Crystal record: SnGe2O6 (C222)

This crystal was built from SiO2 (P6422) by replacing 33.3% of the Si by Sn in an ordered pattern, then replacing Si by Ge.

The geometry is from PBEsol (VASP, 520 eV cutoff) under symmetry constraints. Single-point runs followed with the hybrid PBE0@PBE (GPAW) and TPSS (VASP). Values from the machine-learned potential MACE-MPA-0+D3(BJ) follow a separate relaxation.

Computing times, on virtual CPUs of a shared server
Method | k-points | One run
PBEsol (VASP) | 5×5×4 | not given
TPSS (VASP) | 5×5×4 | not given
PBE0@PBE (GPAW) | 3×3×2 | 1.8 min on 2 CPUs
MACE-MPA-0+D3(BJ) | n/a | under 1 s on 1 CPU
One run is the wall time to compute the 9-atom cell from scratch, at fixed geometry with those k-points, plus any analysis of its bands, orbitals and charges, which differs between methods.

A machine-learned potential finds that this structure, once disturbed, distorts and gains at least 78 meV per atom.

{"space_group": "C222 (No. 21)", "abc_angstrom": [5.492, 9.794, 6.126], "angles": [90, 90, 90], "sites": [["O", "4g", 0, 0.212, 0], ["O", "8l", 0.2767, 0.1039, 0.3215], ["Sn", "2c", 0, 0.5, 0.5], ["Ge", "4k", 0.25, 0.25, 0.162]]}

Sn has 4 O at 1.93 Å; Ge has 4 O at 1.73 to 1.74 Å.

Property | Method and value
Band gap (eV) | PBEsol gives 2.55, PBE0@PBE gives 5.14, TPSS gives 2.85
Formation energy (eV/atom) | PBEsol gives −1.523, MACE-MPA-0+D3(BJ) gives −1.655
Volume per atom (Å³) | PBEsol gives 18.31, MACE-MPA-0+D3(BJ) gives 18.45
Harmonic-mean electron mass (m_e) | PBEsol gives 0.390

In PBEsol the gap is direct; the valence edge is mainly O p.

At 0 K, MACE-MPA-0+D3(BJ) finds it unstable, with imaginary vibration at the zone centre (down to 109i cm⁻¹).